Relaxed structures: GaAlN2O8

In GaAlN2O8, every Ga atom was replaced by Sc, Fe or In. Each began in the structure of GaAlN2O8, and the atoms and the lattice relaxed within its symmetry.

ScAlN2O8 (C2), held on the lattice of GaAlN2O8, relaxed in PBE (Quantum ESPRESSO):
{"group": "C2", "cell": {"a": 6.23, "b": 6.45, "c": 6.61, "beta": 90.56}, "sites": [["Al", "2b", 0, 0.1896, 0.5], ["N", "4c", 0.1651, 0.5054, 0.7368], ["O", "4c", 0.0351, 0.671, 0.7181], ["O", "4c", 0.0492, 0.3212, 0.7323], ["O", "4c", 0.1885, 0.9951, 0.4182], ["O", "4c", 0.2352, 0.0188, 0.0713], ["Sc", "2a", 0, 0.7873, 0]]}
